Relaxed structures: Bi2O2S

One point defect at a time was put into Bi2O2S: O vacancy; S vacancy; Bi vacancy. The perfect cell has 25 atoms. Its lattice was held, and the atoms relaxed.

Bi2O2S (Fmmm), relaxed in PBEsol:
{"group": "Fmmm", "cell": {"a": 5.4, "b": 5.408, "c": 11.903}, "sites": [["Bi", "8i", 0, 0, 0.3577], ["O", "8f", 0.25, 0.25, 0.25], ["S", "4a", 0, 0, 0]]}

A neutral O vacancy in Bi2O2S (Fmmm), 25-atom cell, relaxed in PBEsol:
24
Lattice="5.7333 1.9149 -5.9517 -5.7333 -1.9149 -5.9517 -1.9063 5.7304 -5.9517" pbc="T T T"
O -1.912 3.828 -14.879
O 0.002 5.751 -14.895
S -3.842 3.835 -11.896
S -0.014 3.798 -11.91
Bi -5.734 1.91 -10.207
Bi -1.906 1.906 -10.207
Bi 1.915 1.965 -10.201
Bi 1.912 5.681 -10.201
O -1.909 -0.02 -8.944
O -3.82 1.908 -8.927
O 0.006 1.902 -8.928
O -1.89 3.822 -8.912
O -0.003 5.725 -8.928
Bi 0 0 -7.657
Bi 0.053 3.818 -7.653
Bi 3.774 3.828 -7.653
Bi -3.824 -0.008 -7.648
Bi -3.816 3.823 -7.648
S -1.893 1.933 -5.958
S 1.935 1.895 -5.945
Bi 0 0 -4.246
O -1.904 0.005 -2.976
O -0.016 1.909 -2.96
S 0 0 -0.002

A neutral S vacancy in Bi2O2S (Fmmm), 25-atom cell, relaxed in PBEsol:
{"group": "C2/m", "cell": {"a": 12.078, "b": 11.903, "c": 8.539, "beta": 134.94}, "sites": [["Bi", "4g", 0, 0.358, 0], ["Bi", "8j", 0.1028, 0.1427, 0.8004], ["Bi", "8j", 0.1975, 0.3574, 0.5947], ["O", "4h", 0, 0.2499, 0.5], ["O", "8j", 0.0992, 0.2489, 0.2992], ["O", "8j", 0.2, 0.2489, 0.1008], ["S", "4i", 0.0928, 0.5, 0.7925], ["S", "4i", 0.2, 0, 0.6071]]}

A neutral Bi vacancy in Bi2O2S (Fmmm), 25-atom cell, spin-polarized, relaxed in PBEsol:
24
Lattice="5.7333 1.9149 -5.9517 -5.7333 -1.9149 -5.9517 -1.9063 5.7304 -5.9517" pbc="T T T"
O -1.885 3.898 -14.889
O 0.082 5.709 -14.889
S -0.085 0.061 -11.895
S -3.757 3.899 -11.893
S 0.003 3.821 -11.747
Bi -5.73 1.906 -10.249
Bi -1.822 1.931 -10.156
Bi 1.889 2.002 -10.155
Bi -1.883 5.641 -10.155
Bi 1.828 5.712 -10.156
O 0.025 1.813 -8.995
O -2.005 3.794 -8.994
O 2.011 3.848 -8.994
O -0.019 5.829 -8.995
O -1.911 -0.001 -8.869
O -3.843 1.83 -8.937
Bi -3.857 -0.092 -7.691
Bi 0.036 0.089 -7.691
Bi -3.73 3.783 -7.691
Bi 3.736 3.86 -7.691
S -1.971 1.829 -5.942
S 1.997 1.851 -5.943
O -0.076 1.933 -2.985
O -1.911 -0.001 -2.918
